Crystal record: LiBaPb3B3N6 (R-3m)

LiBaPb3B3N6 was modelled from LiSr4B3N6 (Im-3m) by replacing 25% of the Sr by Ba in an ordered pattern, then replacing Sr by Pb.

How was it computed?
VASP relaxed the cell in HSE06, with PBE PAW potentials (Li_sv, B, N, Ba_sv_GW, Pb_d), a 520 eV cutoff, Gaussian smearing of 0.02 eV, 25% exact exchange screened at 0.2 1/Å, and energies, forces and stresses corrected to twice the k-points along each axis by r2SCAN's change. A copy was also relaxed with r2SCAN (VASP) and the machine-learned potential PET-MAD-S 1.6.

Computing times, on virtual CPUs of a shared Intel Xeon server
Method | k-points | One run
HSE06 (VASP) | 3×3×3 | 6.6 min on 16 CPUs
r2SCAN (VASP) | 5×5×5 | 7.4 min on 1 CPU
LAK (VASP) | 5×5×5 | 5.8 min on 2 CPUs
mTASK (VASP) | 5×5×5 | 5.5 min on 1 CPU
DD-r2SCANH (VASP) | 3×3×3 | 4 min on 16 CPUs
PET-MAD-S 1.6 | n/a | under 1 s on 1 CPU
One run is the wall time to compute the 14-atom cell from scratch, at fixed geometry with those k-points, plus any analysis of its bands, orbitals and charges, which differs between methods. One run of DD-r2SCANH (VASP) leaves out the run for its permittivity. Semilocal runs correct the energies, forces and stresses of HSE06 (VASP) for a coarse k-mesh, and a single run's time leaves them out.

A machine-learned potential finds that this structure, once disturbed, distorts and gains at least 33 meV per atom. Spin-orbit coupling is left out of the properties listed below, though the crystal holds Pb. The HSE06 k-mesh is coarse, which can put its gap about 0.05 eV off.

Where are the atoms?
The crystal is trigonal, R-3m (No. 166, hexagonal axes), with a = 10.574 Å, c = 6.716 Å. Its sites are Li 3a (0, 0, 0); B 9e (0, 1/2, 0); N 18h (0.1098, 0.2197, 0.207); Ba 3b (0, 0, 1/2); Pb 9d (0, 1/2, 1/2).

What does the calculation predict?
Band gap (eV): HSE06 gives 1.06, r2SCAN gives 0.75
Formation energy (eV/atom): HSE06 gives −0.324, r2SCAN gives −0.481, PET-MAD-S 1.6 gives −0.489
Volume per atom (Å³): HSE06 gives 15.48, r2SCAN gives 15.53, PET-MAD-S 1.6 gives 15.26
Bulk modulus (GPa): PET-MAD-S 1.6 gives 78

In HSE06 the gap is indirect; the valence edge is mainly N p and Pb s. mTASK in the program VASP disagrees on the band gap, giving 1.39 eV. PBEsol in the program Quantum ESPRESSO disagrees on the band gap, giving 0.45 eV.

What is known of its stability?
At 0 K, PET-MAD-S 1.6 finds it unstable, with imaginary vibration at the zone centre (down to 193i cm⁻¹).